Relaxed structures: BaMgCuAs2

In BaMgCuAs2, one Mg atom in 5 was replaced by Li or Ca. All runs used one cell of 25 atoms, in which the atoms and the lattice relaxed.

BaMgCuAs2 (I-4m2), relaxed in PBEsol (GPAW):
{"group": "I-4m2", "cell": {"a": 4.243, "c": 12.314}, "sites": [["As", "4e", 0, 0, 0.3695], ["Ba", "2a", 0, 0, 0], ["Cu", "2d", 0, 0.5, 0.75], ["Mg", "2c", 0, 0.5, 0.25]]}

BaMgCuAs2 (I-4m2), relaxed in BEEF-vdW (VASP):
{"group": "I-4m2", "cell": {"a": 4.279, "c": 12.96}, "sites": [["As", "4e", 0, 0, 0.3672], ["Ba", "2a", 0, 0, 0], ["Cu", "2d", 0, 0.5, 0.75], ["Mg", "2c", 0, 0.5, 0.25]]}

Li substituting for Mg in BaMgCuAs2 (I-4m2), 1 in 5, relaxed in r2SCAN (VASP):
{"group": "I-4", "cell": {"a": 9.527, "c": 12.478}, "sites": [["As", "4e", 0, 0, 0.3643], ["As", "8g", 0.0988, 0.3037, 0.1412], ["As", "8g", 0.1006, 0.3, 0.8681], ["Ba", "2a", 0, 0, 0], ["Ba", "8g", 0.0986, 0.3021, 0.4944], ["Cu", "2d", 0, 0.5, 0.75], ["Cu", "8g", 0.0992, 0.7976, 0.2501], ["Li", "2c", 0, 0.5, 0.25], ["Mg", "8g", 0.0984, 0.7974, 0.7508]]}

Li substituting for Mg in BaMgCuAs2 (I-4m2), 1 in 5, relaxed in PBEsol (GPAW):
{"group": "I-4", "cell": {"a": 9.569, "c": 11.9}, "sites": [["As", "4e", 0, 0, 0.3685], ["As", "8g", 0.0988, 0.3035, 0.135], ["As", "8g", 0.101, 0.301, 0.8743], ["Ba", "2a", 0, 0, 0], ["Ba", "8g", 0.0991, 0.3012, 0.4952], ["Cu", "2d", 0, 0.5, 0.75], ["Cu", "8g", 0.1001, 0.7988, 0.2497], ["Li", "2c", 0, 0.5, 0.25], ["Mg", "8g", 0.0984, 0.7973, 0.7518]]}

Li substituting for Mg in BaMgCuAs2 (I-4m2), 1 in 5, relaxed in BEEF-vdW (VASP):
{"group": "I-4", "cell": {"a": 9.672, "c": 12.455}, "sites": [["As", "4e", 0, 0, 0.3672], ["As", "8g", 0.0988, 0.3036, 0.1377], ["As", "8g", 0.1008, 0.3006, 0.8718], ["Ba", "2a", 0, 0, 0], ["Ba", "8g", 0.0991, 0.3016, 0.4948], ["Cu", "2d", 0, 0.5, 0.75], ["Cu", "8g", 0.0997, 0.7983, 0.25], ["Li", "2c", 0, 0.5, 0.25], ["Mg", "8g", 0.0983, 0.7974, 0.7513]]}

Ca substituting for Mg in BaMgCuAs2 (I-4m2), 1 in 5, relaxed in r2SCAN (VASP):
{"group": "I-4", "cell": {"a": 9.604, "c": 12.774}, "sites": [["As", "4e", 0, 0, 0.362], ["As", "8g", 0.1021, 0.3041, 0.8625], ["As", "8g", 0.1039, 0.2895, 0.1273], ["Ba", "2a", 0, 0, 0], ["Ba", "8g", 0.1, 0.2976, 0.504], ["Ca", "2c", 0, 0.5, 0.25], ["Cu", "2d", 0, 0.5, 0.75], ["Cu", "8g", 0.1029, 0.8068, 0.2479], ["Mg", "8g", 0.0988, 0.8017, 0.7519]]}

Ca substituting for Mg in BaMgCuAs2 (I-4m2), 1 in 5, relaxed in PBEsol (GPAW):
{"group": "I-4", "cell": {"a": 9.62, "c": 12.222}, "sites": [["As", "4e", 0, 0, 0.3654], ["As", "8g", 0.1017, 0.3035, 0.8699], ["As", "8g", 0.1043, 0.2911, 0.123], ["Ba", "2a", 0, 0, 0], ["Ba", "8g", 0.0996, 0.2969, 0.5028], ["Ca", "2c", 0, 0.5, 0.25], ["Cu", "2d", 0, 0.5, 0.75], ["Cu", "8g", 0.1023, 0.8055, 0.2475], ["Mg", "8g", 0.0986, 0.7998, 0.7519]]}

Ca substituting for Mg in BaMgCuAs2 (I-4m2), 1 in 5, relaxed in BEEF-vdW (VASP):
{"group": "I-4", "cell": {"a": 9.721, "c": 12.84}, "sites": [["As", "4e", 0, 0, 0.3647], ["As", "8g", 0.102, 0.3043, 0.8659], ["As", "8g", 0.1036, 0.2904, 0.1242], ["Ba", "2a", 0, 0, 0], ["Ba", "8g", 0.1, 0.2974, 0.5047], ["Ca", "2c", 0, 0.5, 0.25], ["Cu", "2d", 0, 0.5, 0.75], ["Cu", "8g", 0.1025, 0.8073, 0.247], ["Mg", "8g", 0.0993, 0.8018, 0.752]]}
